MgYPd (Pnma)

This crystal was modelled from MgYPd (P-62m) by relaxing it anew from a structure of space group Pnma.

r2SCAN: meta-GGA DFT (VASP), gave the structure
PBEsol: plane-wave DFT (Quantum ESPRESSO), relaxed for itself
PET-OMat-S: machine-learned potential, relaxed for itself
LDA (VWN): all-electron DFT (FLEUR), at the r2SCAN geometry

Computing times, on virtual CPUs of a shared AMD EPYC server
Method | k-points | One run
r2SCAN (VASP) | 4×7×4 | not given
r2SCAN (GPAW) | 4×7×4 | 34 min on 8 CPUs
PBEsol (Quantum ESPRESSO) | 4×7×4 | not given
LDA (VWN) (FLEUR) | 4×7×4 | not given
MS1 (VASP) | 4×7×4 | not given
SCAN (VASP) | 4×7×4 | not given
PET-OMat-S | n/a | under 1 s on 1 CPU
One run is the wall time to compute the 12-atom cell from scratch, at fixed geometry with those k-points, plus any analysis of its bands, orbitals and charges, which differs between methods.

The density of states is a broadened average over interpolated bands, and can be 20% or more from the value at the Fermi level itself.

data_MgYPd
_symmetry_space_group_name_H-M 'Pnma'
_symmetry_Int_Tables_number 62
_cell_length_a 7.148
_cell_length_b 4.203
_cell_length_c 8.63
_cell_angle_alpha 90
_cell_angle_beta 90
_cell_angle_gamma 90
loop_
_atom_site_label
_atom_site_fract_x
_atom_site_fract_y
_atom_site_fract_z
Mg1 0.1346 0.25 0.4402
Y1 0.0416 0.25 0.821
Pd1 0.2485 0.25 0.1248

Formation energy (eV/atom): r2SCAN gives −0.710, PBEsol gives −0.671, PET-OMat-S gives −0.684
Volume per atom (Å³): r2SCAN gives 21.61, PBEsol gives 21.02, PET-OMat-S gives 21.87
Bulk modulus (GPa): PET-OMat-S gives 68
Density of states within 0.4 eV of E_F (states/eV per atom): r2SCAN gives 0.58, PBEsol gives 0.63, LDA (VWN) gives 0.65

It has no band gap in r2SCAN.

At 0 K, PET-OMat-S finds no imaginary vibration in a supercell of 24 atoms.